Computed properties of Nb2WAl3 (R-3m)

Nb2WAl3 was modelled from Hf2WAl3 (R-3m) by replacing Hf by Nb.

The DFT code relaxed the cell in r2SCAN, with the DFT code's soft PAW datasets, plane waves to 500 eV, Gaussian smearing of 0.1 eV. A copy was also relaxed with the hybrid HSE06.

Computing times, on virtual CPUs of a shared Intel Xeon server
Method | k-points | One run
r2SCAN | 9×9×9 | 70 s on 1 CPU
r2SCAN+SOC | 9×9×9 | 1.7 min on 1 CPU
HSE06 | 7×7×7 | 39 s on 4 CPUs
PBEsol+DMFT (w2dynamics) | 10×10×10 | not given
One run is the wall time to compute the 6-atom cell from scratch, at fixed geometry with those k-points, plus any analysis of its bands, orbitals and charges, which differs between methods. DMFT's k-points and times are for primitive cells, which can have fewer atoms, and one run covers its bands and all the iterations of its loop.

The plasma energy is the unscreened one, from the bands' slopes on the Fermi surface, which was sampled on a fine grid of its own, and not on the k-mesh. It is not the plasmon's energy, which is shifted by transitions between bands. Among metals that have been measured, Drude fits to optical data mostly come within 10% of such values for simple and noble metals. They are up to about 40% lower for transition metals and their compounds, and lower still for strongly correlated ones. The mean over directions is a root mean square. Spin-orbit coupling can matter with W: in tests on metals with 5d elements, it lowered the plasma energy by 5% typically and 17% at most. The resistivity is only the part that phonons cause in a perfect, ordered crystal, by the Boltzmann equation with harmonic phonons and no thermal expansion. In tests, half of 74 compounds measured 1.1 to 2 times r2SCAN's value, or 1.2 to 2.1 times PBEsol's, in part from their defects. A quarter measured more, carbides often several times as much, and a few about a third less than was computed. Spin-orbit coupling is left out, and can matter with W: in tests with Ta, W, Re, Ir and Pt, leaving it out put the resistivity 4 to 36% low. With a mean free path under about 3 nm a real metal's resistivity begins to saturate. That is left out, and may be why PBEsol puts titanium's and vanadium's about 25% high. Vanadium's is 60% high in r2SCAN, which makes its coupling too strong. The mean over directions is the inverse of the mean conductivity, and is near a polycrystal's value. HSE06 tends to make a metal's bands too wide and its moments too large, so a GGA is often nearer to measurement.

Method | Formation energy (eV/atom) | Volume per atom (Å³) | Resistivity from phonons at 300 K (mean over directions), in μΩ cm | Drude plasma energy (mean over directions), in eV
r2SCAN | −0.244 | 16.20 | 61.7 | 3.85
HSE06 | −0.244 | 16.07 | n/a | n/a

It has no band gap in r2SCAN, and the states at the Fermi level are mainly Nb d and W d. It has none in HSE06 either. Dynamical mean-field theory (PBEsol+DMFT in w2dynamics; U = 3 eV and J = 0.48 eV on Nb d) describes the paramagnet at 600 K. Such results depend on U and J. The paramagnet is a Fermi liquid. It has a mass enhancement of 1.1 and no large unscreened d moment.

At 0 K, r2SCAN finds no imaginary vibration in a supercell of 48 atoms.

{"space_group": "R-3m (No. 166, hexagonal axes)", "abc_angstrom": [5.13, 5.13, 12.8], "angles": [90, 90, 120], "sites": [["Al", "9d", 0, 0.5, 0.5], ["Nb", "6c", 0, 0, 0.3768], ["W", "3a", 0, 0, 0]]}